SrLuPt2Ga2 (P-3m1)

This crystal was built from SrYPt2Ga2 (P-3m1) by replacing Y by Lu.

Method
r2SCAN: meta-GGA DFT, gave the structure
HSE06: hybrid DFT, relaxed for itself

Computing times, on virtual CPUs of a shared AMD EPYC server
Method | k-points | One run
r2SCAN | 10×10×5 | 52 s on 1 CPU
r2SCAN+SOC | 10×10×5 | 68 s on 2 CPUs
HSE06 | 8×8×4 | 62 s on 4 CPUs
One run is the wall time to compute the 6-atom cell from scratch, at fixed geometry with those k-points, plus any analysis of its bands, orbitals and charges, which differs between methods.

The plasma energy is the unscreened one, from the bands' slopes on the Fermi surface, which was sampled on a fine grid of its own, and not on the k-mesh. It is not the plasmon's energy, which is shifted by transitions between bands. Among metals that have been measured, Drude fits to optical data mostly come within 10% of such values for simple and noble metals. They are up to about 40% lower for transition metals and their compounds, and lower still for strongly correlated ones. The mean over directions is a root mean square, and can be far from the value in any one direction: here the values in the basal plane and along c differ by a factor of up to 2.1. Spin-orbit coupling can matter with Pt: in tests on metals with 5d elements, it lowered the plasma energy by 5% typically and 17% at most. The resistivity is only the part that phonons cause in a perfect, ordered crystal, by the Boltzmann equation with harmonic phonons and no thermal expansion. In tests, half of 74 compounds measured 1.1 to 2 times r2SCAN's value, or 1.2 to 2.1 times PBEsol's, in part from their defects. A quarter measured more, carbides often several times as much, and a few about a third less than was computed. Spin-orbit coupling is left out, and can matter with Pt: in tests with Ta, W, Re, Ir and Pt, leaving it out put the resistivity 4 to 36% low. The mean over directions is the inverse of the mean conductivity, and is near a polycrystal's value. HSE06 tends to make a metal's bands too wide and its moments too large, so a GGA is often nearer to measurement.

Structure
data_SrLuPt2Ga2
_symmetry_space_group_name_H-M 'P-3m1'
_symmetry_Int_Tables_number 164
_cell_length_a 4.402
_cell_length_b 4.402
_cell_length_c 7.665
_cell_angle_alpha 90
_cell_angle_beta 90
_cell_angle_gamma 120
loop_
_atom_site_label
_atom_site_fract_x
_atom_site_fract_y
_atom_site_fract_z
Ga1 0.6667 0.3333 0.2923
Sr1 0 0 0
Lu1 0 0 0.5
Pt1 0.3333 0.6667 0.3018

Stability
At 0 K, r2SCAN finds no imaginary vibration in a supercell of 192 atoms.

Properties
Method | Formation energy (eV/atom) | Volume per atom (Å³) | Resistivity from phonons at 300 K (mean over directions), in μΩ cm | Drude plasma energy (mean over directions), in eV
r2SCAN | −1.056 | 21.44 | 23.2 | 5.21
HSE06 | −1.056 | 21.61 | n/a | n/a

It has no band gap in r2SCAN. It has none in HSE06 either.